Relaxed structures: Pt2CuS4

In Pt2CuS4, one Cu atom in 4 was replaced by Zn, Pd or Cd. All runs used one cell of 28 atoms, in which the atoms and the lattice relaxed.

Pt2CuS4 (P2/m), relaxed in r2SCAN:
{"group": "P2/m", "cell": {"a": 6.237, "b": 6.924, "c": 6.457, "beta": 115.63}, "sites": [["Cu", "2m", 0.1632, 0, 0.3582], ["Pt", "1b", 0, 0.5, 0], ["Pt", "1h", 0.5, 0.5, 0.5], ["Pt", "2j", 0.5, 0.2485, 0], ["S", "2m", 0.2454, 0, 0.7545], ["S", "2n", 0.2335, 0.5, 0.7855], ["S", "4o", 0.2855, 0.2673, 0.2307]]}

Pt2CuS4 (P2/m), relaxed in PBEsol:
{"group": "P2/m", "cell": {"a": 6.194, "b": 6.882, "c": 6.385, "beta": 115.63}, "sites": [["Cu", "2m", 0.1641, 0, 0.358], ["Pt", "1b", 0, 0.5, 0], ["Pt", "1h", 0.5, 0.5, 0.5], ["Pt", "2j", 0.5, 0.2475, 0], ["S", "2m", 0.2439, 0, 0.7523], ["S", "2n", 0.2346, 0.5, 0.7837], ["S", "4o", 0.2852, 0.2664, 0.2303]]}

Pt2CuS4 (P2/m), relaxed in r2SCAN+D3(BJ):
{"group": "P2/m", "cell": {"a": 6.207, "b": 6.887, "c": 6.405, "beta": 115.62}, "sites": [["Cu", "2m", 0.1629, 0, 0.3583], ["Pt", "1b", 0, 0.5, 0], ["Pt", "1h", 0.5, 0.5, 0.5], ["Pt", "2j", 0.5, 0.2481, 0], ["S", "2m", 0.2447, 0, 0.7534], ["S", "2n", 0.2321, 0.5, 0.7822], ["S", "4o", 0.2846, 0.2661, 0.2307]]}

Zn substituting for Cu in Pt2CuS4 (P2/m), 1 in 4, relaxed in r2SCAN:
28
Lattice="3.4926 0 5.8284 0 6.9354 0 -9.0285 0 5.9083" pbc="T T T"
S -2.262 0 1.487
Zn -0.016 0 2.159
Cu -2.828 0 3.783
S -0.607 0 4.459
S -3.911 1.863 4.516
S 2.366 1.853 4.477
S -3.911 5.072 4.516
S 2.366 5.082 4.477
S -6.972 3.468 4.635
S -0.711 3.468 4.617
Pt 0.363 1.724 5.849
Pt 0.363 5.212 5.849
Pt -5.882 1.723 5.874
Pt -2.765 3.468 5.862
Pt -5.882 5.212 5.874
S -4.808 3.468 7.116
S 1.437 3.468 7.074
S -7.861 1.881 7.248
S -1.635 1.86 7.217
S -7.861 5.055 7.248
S -1.635 5.075 7.217
S -4.97 0 7.3
Cu -2.75 0 7.97
Pt -7.272 3.468 8.837
Pt -1.028 3.468 8.779
Cu -5.525 0 9.609
S -3.304 0 10.273
Pt -5.539 3.468 11.728

Zn substituting for Cu in Pt2CuS4 (P2/m), 1 in 4, relaxed in PBEsol:
28
Lattice="3.4736 0 5.7705 0 6.9006 0 -8.9513 0 5.8329" pbc="T T T"
S -2.245 0 1.479
Zn 0.009 0 2.135
Pt 1.747 3.45 2.9
Cu -2.811 0 3.736
S -0.608 0 4.412
S 2.345 1.836 4.438
S 2.345 5.065 4.438
S -3.876 1.848 4.464
S -3.876 5.053 4.464
S -6.897 3.45 4.565
S -0.685 3.45 4.555
Pt -5.829 1.706 5.802
Pt 0.366 1.707 5.79
Pt -2.735 3.45 5.793
Pt -5.829 5.195 5.802
Pt 0.366 5.193 5.79
S -4.775 3.45 7.041
S 1.427 3.45 7.012
S -1.609 1.846 7.134
S -1.609 5.055 7.134
S -4.916 0 7.23
S -7.781 1.871 7.153
S -7.781 5.03 7.153
Cu -2.704 0 7.878
Pt -1.009 3.45 8.683
Cu -5.493 0 9.499
S -3.273 0 10.144
Pt -5.479 3.45 11.594

Zn substituting for Cu in Pt2CuS4 (P2/m), 1 in 4, relaxed in r2SCAN+D3(BJ):
28
Lattice="3.4823 0 5.7865 0 6.8996 0 -8.977 0 5.8509" pbc="T T T"
S -2.249 0 1.475
Zn -0.011 0 2.141
Cu -2.808 0 3.746
S -0.601 0 4.421
S 2.362 1.834 4.447
S 2.362 5.065 4.447
S -3.882 1.845 4.476
S -3.882 5.055 4.476
S -6.93 3.45 4.569
S -0.703 3.45 4.556
Pt -5.846 1.711 5.82
Pt 0.367 1.716 5.804
Pt -2.745 3.45 5.812
Pt -5.846 5.188 5.82
Pt 0.367 5.184 5.804
S 1.44 3.45 7.045
S -4.777 3.45 7.074
S -4.934 0 7.244
S -1.622 1.842 7.157
S -7.816 1.862 7.181
S -7.816 5.037 7.181
S -1.622 5.057 7.157
Cu -2.726 0 7.904
Pt -1.013 3.45 8.709
Pt -7.225 3.45 8.759
Cu -5.49 0 9.524
S -3.278 0 10.182
Pt -5.496 3.45 11.63

Zn substituting for Cu in Pt2CuS4 (P2/m), 1 in 4, relaxed in HSE06:
28
Lattice="3.4771 0 5.8344 0 6.9654 0 -8.9916 0 5.9163" pbc="T T T"
Zn -0.007 0 2.161
Pt 1.747 3.483 2.932
Cu -2.834 0 3.797
S -6.748 0 4.495
S -0.579 0 4.493
S -3.921 1.898 4.539
S 2.33 1.891 4.5
S -3.921 5.067 4.539
S 2.33 5.075 4.5
S -0.715 3.483 4.613
S -6.943 3.483 4.657
Pt 3.474 3.483 5.834
Pt -5.861 1.747 5.886
Pt 0.362 1.764 5.851
Pt -2.756 3.483 5.866
Pt -5.861 5.218 5.886
Pt 0.362 5.201 5.851
S -4.793 3.483 7.121
S 1.433 3.483 7.089
S -7.812 1.906 7.249
S -1.6 1.898 7.201
S -7.812 5.059 7.249
S -1.6 5.067 7.201
S -4.962 0 7.27
S 1.213 0 7.269
Cu -2.719 0 7.963
Pt -1.025 3.483 8.788
Cu -5.516 0 9.63

Pd substituting for Cu in Pt2CuS4 (P2/m), 1 in 4, relaxed in r2SCAN:
28
Lattice="3.5165 0 5.8588 0 6.9632 0 -8.9243 0 5.8375" pbc="T T T"
Pd -0.026 0 2.172
Pt -4.446 3.482 2.917
Cu -2.658 0 3.704
S -6.73 0 4.418
S -0.491 0 4.502
S -3.81 1.87 4.473
S 2.37 1.869 4.494
S -3.81 5.093 4.473
S 2.37 5.095 4.494
S -6.864 3.482 4.585
S -0.649 3.482 4.607
Pt -5.81 1.73 5.83
Pt -2.699 3.482 5.847
Pt -5.81 5.233 5.83
Pt 0.393 1.73 5.874
Pt 0.393 5.233 5.874
S -4.758 3.482 7.075
S 1.492 3.482 7.107
S 1.274 0 7.248
S -7.788 1.897 7.186
S -1.583 1.878 7.222
S -7.788 5.066 7.186
S -1.583 5.086 7.222
S -4.912 0 7.257
Cu -2.693 0 7.954
Pt -7.165 3.482 8.75
Cu -5.461 0 9.597
Pt -5.394 3.482 11.683

Pd substituting for Cu in Pt2CuS4 (P2/m), 1 in 4, relaxed in PBEsol:
28
Lattice="3.5096 0 5.7988 0 6.9251 0 -8.8444 0 5.7403" pbc="T T T"
Pd -0.007 0 2.125
Pt -4.408 3.463 2.867
Cu -2.645 0 3.666
S -6.668 0 4.333
S -0.478 0 4.433
S -3.767 1.857 4.408
S -3.767 5.068 4.408
S 2.376 1.853 4.451
S -6.785 3.463 4.502
S -0.607 3.463 4.534
S 2.376 5.072 4.451
Pt -5.752 1.712 5.744
Pt -5.752 5.213 5.744
Pt 0.409 1.714 5.802
Pt -2.664 3.463 5.767
Pt 0.409 5.211 5.802
S -4.725 3.463 6.99
S 1.485 3.463 7.037
S -7.72 1.882 7.081
S -1.557 1.864 7.128
S -7.72 5.044 7.081
S -1.557 5.061 7.128
S -4.853 0 7.166
S 1.286 0 7.176
Cu -2.644 0 7.843
Pt -7.083 3.463 8.626
Cu -5.393 0 9.464
Pt -5.321 3.463 11.529

Pd substituting for Cu in Pt2CuS4 (P2/m), 1 in 4, relaxed in r2SCAN+D3(BJ):
28
Lattice="3.5086 0 5.8167 0 6.9284 0 -8.8764 0 5.7789" pbc="T T T"
Pd -0.024 0 2.149
Pt -4.423 3.464 2.887
Cu -2.651 0 3.675
S -6.692 0 4.366
S -3.78 1.854 4.431
S -3.78 5.075 4.431
S -0.491 0 4.467
S 2.372 1.851 4.462
S -6.825 3.464 4.521
S -0.633 3.464 4.548
S 2.372 5.077 4.462
Pt -5.775 1.718 5.776
Pt 0.399 1.72 5.829
Pt -2.679 3.464 5.796
Pt -5.775 5.21 5.776
Pt 0.399 5.208 5.829
S -4.731 3.464 7.033
S -7.747 1.881 7.118
S 1.496 3.464 7.072
S -7.747 5.047 7.118
S -4.879 0 7.199
S 1.274 0 7.2
S -1.574 1.862 7.163
S -1.574 5.066 7.163
Cu -2.667 0 7.884
Pt -7.117 3.464 8.67
Cu -5.422 0 9.511
Pt -5.353 3.464 11.582

Pd substituting for Cu in Pt2CuS4 (P2/m), 1 in 4, relaxed in HSE06:
28
Lattice="3.5112 0 5.8818 0 6.9726 0 -8.8735 0 5.8382" pbc="T T T"
Pd -0.069 0 2.192
Pt -4.421 3.486 2.922
Cu -2.606 0 3.691
S -6.666 0 4.458
S -0.44 0 4.538
S -3.798 1.897 4.499
S 2.36 1.9 4.518
S -3.798 5.076 4.499
S 2.36 5.073 4.518
S -6.812 3.486 4.61
S -0.625 3.486 4.634
Pt -5.776 1.741 5.843
Pt -5.776 5.232 5.843
Pt 0.41 1.745 5.884
Pt -2.677 3.486 5.863
Pt 0.41 5.228 5.884
S -4.743 3.486 7.077
S 1.482 3.486 7.112
S -4.898 0 7.235
S 1.28 0 7.218
S -7.746 1.915 7.185
S -1.546 1.905 7.228
S -7.746 5.058 7.185
S -1.546 5.067 7.228
Cu -2.663 0 7.963
Pt -7.125 3.486 8.763
Cu -5.417 0 9.622
Pt -5.353 3.486 11.707

Cd substituting for Cu in Pt2CuS4 (P2/m), 1 in 4, relaxed in r2SCAN:
28
Lattice="3.459 0 5.8594 0 6.9874 0 -9.108 0 6.0398" pbc="T T T"
Cd 0.051 0 2.298
Cu -2.945 0 3.848
S 2.305 1.866 4.497
S 2.305 5.122 4.497
S -3.963 1.887 4.584
S -3.963 5.1 4.584
S -0.744 0 4.69
S -7.028 3.494 4.703
S -0.758 3.494 4.699
Pt -5.926 1.739 5.944
Pt 0.294 1.761 5.947
Pt -2.819 3.494 5.941
Pt -5.926 5.248 5.944
Pt 0.294 5.227 5.947
S 1.443 3.494 7.109
S -4.855 3.494 7.182
S -1.711 1.892 7.323
S -7.858 1.956 7.315
S -7.858 5.031 7.315
S -1.711 5.095 7.323
S -5.042 0 7.39
S 1.08 0 7.395
Cu -2.823 0 8.074
Pt -1.116 3.494 8.883
Pt -7.329 3.494 8.952
Cu -5.642 0 9.732
S -3.399 0 10.385
Pt -5.631 3.494 11.846

Cd substituting for Cu in Pt2CuS4 (P2/m), 1 in 4, relaxed in PBEsol:
28
Lattice="3.4367 0 5.7961 0 6.9547 0 -9.034 0 5.9656" pbc="T T T"
Cd 0.073 0 2.266
Cu -2.925 0 3.799
S 2.28 1.848 4.458
S -3.929 1.873 4.528
S -3.929 5.082 4.528
S 2.28 5.107 4.458
S -0.743 0 4.633
S -6.953 3.477 4.637
S -0.733 3.477 4.634
Pt -5.876 1.723 5.874
Pt 0.297 1.744 5.882
Pt -2.791 3.477 5.868
Pt -5.876 5.232 5.874
Pt 0.297 5.211 5.882
S 1.427 3.477 7.04
S -4.824 3.477 7.104
S -7.788 1.949 7.226
S -1.689 1.876 7.234
S -7.788 5.005 7.226
S -1.689 5.079 7.234
S -4.995 0 7.321
S 1.079 0 7.325
Cu -2.779 0 7.979
Pt -1.103 3.477 8.78
Pt -7.266 3.477 8.854
Cu -5.627 0 9.617
S -3.376 0 10.252
Pt -5.58 3.477 11.708

Cd substituting for Cu in Pt2CuS4 (P2/m), 1 in 4, relaxed in r2SCAN+D3(BJ):
28
Lattice="3.4461 0 5.8153 0 6.9505 0 -9.0628 0 5.9878" pbc="T T T"
Cd 0.051 0 2.279
Cu -2.924 0 3.811
S 2.297 1.847 4.468
S -3.935 1.869 4.544
S -3.935 5.081 4.544
S 2.297 5.104 4.468
S -0.742 0 4.65
S -6.991 3.475 4.638
S -0.751 3.475 4.64
Pt -5.894 1.729 5.893
Pt 0.294 1.75 5.903
Pt -2.802 3.475 5.891
Pt -5.894 5.221 5.893
Pt 0.294 5.201 5.903
S -4.828 3.475 7.141
S 1.439 3.475 7.082
S -5.014 0 7.338
S 1.079 0 7.345
S -7.821 1.94 7.251
S -1.703 1.874 7.263
S -7.821 5.011 7.251
S -1.703 5.077 7.263
Cu -2.803 0 8.008
Pt -1.104 3.475 8.811
Pt -7.293 3.475 8.88
Cu -5.618 0 9.654
S -3.381 0 10.295
Pt -5.598 3.475 11.752

Cd substituting for Cu in Pt2CuS4 (P2/m), 1 in 4, relaxed in HSE06:
28
Lattice="3.4515 0 5.8644 0 7.0165 0 -9.0598 0 6.0283" pbc="T T T"
Cd 0.037 0 2.267
Cu -2.926 0 3.849
S 2.274 1.904 4.533
S 2.274 5.112 4.533
S -6.797 0 4.568
S -3.959 1.922 4.589
S -3.959 5.095 4.589
S -0.696 0 4.686
S -6.993 3.508 4.723
S -0.75 3.508 4.684
Pt -5.896 1.768 5.946
Pt 0.304 1.789 5.933
Pt -2.797 3.508 5.927
Pt -5.896 5.249 5.946
Pt 0.304 5.228 5.933
S 1.434 3.508 7.123
S -4.828 3.508 7.17
S -5.024 0 7.342
S 1.076 0 7.343
S -1.656 1.928 7.284
S -7.812 1.978 7.316
S -7.812 5.038 7.316
S -1.656 5.089 7.284
Cu -2.779 0 8.043
Pt -1.087 3.508 8.87
Pt -7.298 3.508 8.96
Cu -5.609 0 9.769
Pt -5.597 3.508 11.863
